Relaxed structures: MgCd2O3

In MgCd2O3, every Mg atom was replaced by Co or Zn. Each began in the structure of MgCd2O3, and the atoms and the lattice relaxed within its symmetry.

MgCd2O3 (Cc), relaxed in r2SCAN:
{"group": "Cc", "cell": {"a": 5.967, "b": 10.461, "c": 5.923, "beta": 108.47}, "sites": [["Cd", "4a", 0.0041, 0.416, 0.0019], ["Cd", "4a", 0.4978, 0.2567, 0.0019], ["Mg", "4a", 0.0004, 0.0796, 0.0005], ["O", "4a", 0.3479, 0.0853, 0.1118], ["O", "4a", 0.383, 0.2651, 0.6111], ["O", "4a", 0.3916, 0.4324, 0.1483]]}

CoCd2O3 (Cc), spin-polarized, not the ground state, relaxed in PBEsol:
{"group": "Cc", "cell": {"a": 5.968, "b": 10.326, "c": 5.896, "beta": 109.18}, "sites": [["Cd", "4a", 0.0024, 0.242, 0.5001], ["Cd", "4a", 0.4965, 0.0853, 0.4988], ["Co", "4a", 0.4966, 0.4236, 0.4955], ["O", "4a", 0.1048, 0.0647, 0.3436], ["O", "4a", 0.1169, 0.2298, 0.8936], ["O", "4a", 0.158, 0.4144, 0.3929]]}
